Tetragonal CaScGa from first principles

The starting structure is a calculated one from the Alexandria database (agm003055741).

Method
PBEsol: plane-wave DFT (our DFT code), gave the structure
HSE12s+SOC: hybrid DFT (our DFT code), relaxed for itself

Computing times, on virtual CPUs of a shared AMD EPYC server
Method | k-points | One run
PBEsol (our DFT code) | 9×9×6 | 27 s on 1 CPU
r2SCAN (our DFT code) | 9×9×6 | 40 s on 1 CPU
HSE06 (our DFT code) | 7×7×5 | 42 s on 4 CPUs
HSE12s+SOC (our DFT code) | 7×7×5 | 82 s on 16 CPUs
One run is the wall time to compute the 6-atom cell from scratch, at fixed geometry with those k-points, plus any analysis of its bands, orbitals and charges, which differs between methods.

The plasma energy is the unscreened one, from the bands' slopes on the Fermi surface, which was sampled on a fine grid of its own, and not on the k-mesh. It is not the plasmon's energy, which is shifted by transitions between bands. Among metals that have been measured, Drude fits to optical data mostly come within 10% of such values for simple and noble metals. They are up to about 40% lower for transition metals and their compounds, and lower still for strongly correlated ones. The mean over directions is a root mean square. The product ρλ of resistivity and mean free path follows from the Fermi surface alone, which was sampled on a fine grid of its own, and not on the k-mesh. It assumes one mean free path λ for all electrons, and gives neither ρ nor λ by itself. The smaller it is, the less resistivity a thin film's or wire's surfaces add. As a guide to real films it is rough: among metals that have been measured, fits to resistivity against thickness match it for some, and are larger for most, at times tenfold. The mean over directions is a harmonic one, and can be far from the value in any one direction: here the values in the basal plane and along c differ by a factor of up to 2.0. HSE12s+SOC tends to make a metal's bands too wide and its moments too large, so a GGA is often nearer to measurement. HSE12s is a refit of the screened hybrid HSE06, with more exact exchange of half the range.

Structure
The crystal is tetragonal, P4/nmm (No. 129, origin choice 1), with a = 4.625 Å, c = 7.103 Å. Its sites are Ca 2c (1/2, 0, 0.359); Sc 2a (0, 0, 0); Ga 2c (0, 1/2, 0.216).

Stability
At 0 K, PBEsol finds no imaginary vibration in a supercell of 108 atoms.

Properties
Property | PBEsol | HSE12s+SOC
Formation energy (eV/atom) | −0.397 | n/a
Volume per atom (Å³) | 25.32 | 26.88
Drude plasma energy (mean over directions), in eV | 2.04 | n/a
Resistivity times mean free path, ρλ (mean over directions), in 10⁻¹⁶ Ω m² | 36.4 | n/a

It has no band gap in PBEsol. The machine-learned potential PET-MAD-S 1.6 disagrees on the formation energy, giving −0.520 eV/atom. WC in the program GPAW has no result, as it didn't converge within the allowed steps.